Crystal record: RbAgGaF6 (C2)

The starting structure is a calculated one from the Alexandria database (agm005071225).

How was it computed?
Structure relaxed by PBEsol in our DFT code.

Computing times, on virtual CPUs of a shared AMD EPYC server
Method | k-points | One run
PBEsol (our DFT code) | 6×6×5 | 48 s on 1 CPU
OFR2 (VASP) | 6×6×5 | not given
r2SCAN (GPAW) | 6×6×5 | not given
HSE06 (our DFT code) | 6×6×5 | 1.8 min on 4 CPUs
One run is the wall time to compute the 9-atom cell from scratch, at fixed geometry with those k-points, plus any analysis of its bands, orbitals and charges, which differs between methods.

The density of states is a broadened average over interpolated bands, and can be 20% or more from the value at the Fermi level itself.

Where are the atoms?
The crystal is monoclinic (C2). Its primitive cell in extended XYZ format, in Å:
9
Lattice="2.8674 -4.7035 -0.0074 2.8674 4.7035 -0.0074 -0.1678 0 5.9053" pbc="T T T"
F 3.434 -0.086 4.035
F 2.133 -0.086 1.855
F 3.538 -2.746 4.147
F 2.029 -2.746 1.743
F 1.099 -1.595 3.926
F 4.468 -1.595 1.965
Ga 2.783 -1.56 2.945
Rb 2.867 4.702 -0.007
Ag 2.783 1.617 2.945

What is known of its stability?
At 0 K, PBEsol finds no imaginary vibration at the zone centre. The machine-learned potential SevenNet-0 relaxes the crystal into a higher symmetry, or very nearly so.

What does the calculation predict?
Property | PBEsol
Formation energy (eV/atom) | −2.167
Volume per atom (Å³) | 17.70
Bulk modulus (GPa) | 29
Density of states at E_F (states/eV per atom) | 0.62
Shear modulus (GPa) | 11
Debye temperature from elasticity (K) | 218
Highest phonon at Γ (cm⁻¹) | 523

It has no band gap in PBEsol, and the states at the Fermi level are mainly Ag d and F p. It has none in HSE06 either.